Relaxed structures: La3InGa

In La3InGa, a fraction x of the Ga atoms was replaced by Ge. Every composition used one cell of 10 atoms with 2 of these sites, and the atoms and the lattice relaxed.

La3InGa (Fmmm), relaxed in PBEsol (our DFT code):
{"group": "Fmmm", "cell": {"a": 7.3, "b": 9.415, "c": 16.762}, "sites": [["Ga", "8f", 0.25, 0.25, 0.25], ["In", "8g", 0.194, 0, 0], ["La", "8i", 0, 0, 0.1907], ["La", "16m", 0, 0.2, 0.4029]]}

La3InGa (Fmmm), relaxed in LDA (CP2K):
{"group": "Fmmm", "cell": {"a": 7.271, "b": 9.349, "c": 16.732}, "sites": [["Ga", "8f", 0.25, 0.25, 0.25], ["In", "8g", 0.1922, 0, 0], ["La", "8i", 0, 0, 0.1912], ["La", "16m", 0, 0.1974, 0.4029]]}

La6In2GaGe (F222), relaxed in PBEsol (our DFT code):
{"group": "F222", "cell": {"a": 7.249, "b": 9.498, "c": 16.668}, "sites": [["Ga", "4d", 0.25, 0.25, 0.75], ["Ge", "4c", 0.25, 0.25, 0.25], ["In", "8e", 0.1958, 0, 0], ["La", "8g", 0, 0, 0.1915], ["La", "16k", 0.0013, 0.201, 0.402]]}

La6In2GaGe (F222), relaxed in LDA (CP2K):
{"group": "F222", "cell": {"a": 7.205, "b": 9.474, "c": 16.657}, "sites": [["Ga", "4d", 0.25, 0.25, 0.75], ["Ge", "4c", 0.25, 0.25, 0.25], ["In", "8e", 0.1943, 0, 0], ["La", "8g", 0, 0, 0.1916], ["La", "16k", 0.0009, 0.1984, 0.4021]]}

La3InGe (Fmmm), relaxed in PBEsol (our DFT code):
{"group": "Fmmm", "cell": {"a": 7.295, "b": 9.494, "c": 16.493}, "sites": [["Ge", "8f", 0.25, 0.25, 0.25], ["In", "8g", 0.1954, 0, 0], ["La", "8i", 0, 0, 0.1925], ["La", "16m", 0, 0.2003, 0.4014]]}

La3InGe (Fmmm), relaxed in LDA (CP2K):
{"group": "Fmmm", "cell": {"a": 7.205, "b": 9.518, "c": 16.572}, "sites": [["Ge", "8f", 0.25, 0.25, 0.25], ["In", "8g", 0.1944, 0, 0], ["La", "8i", 0, 0, 0.1917], ["La", "16m", 0, 0.1973, 0.4013]]}
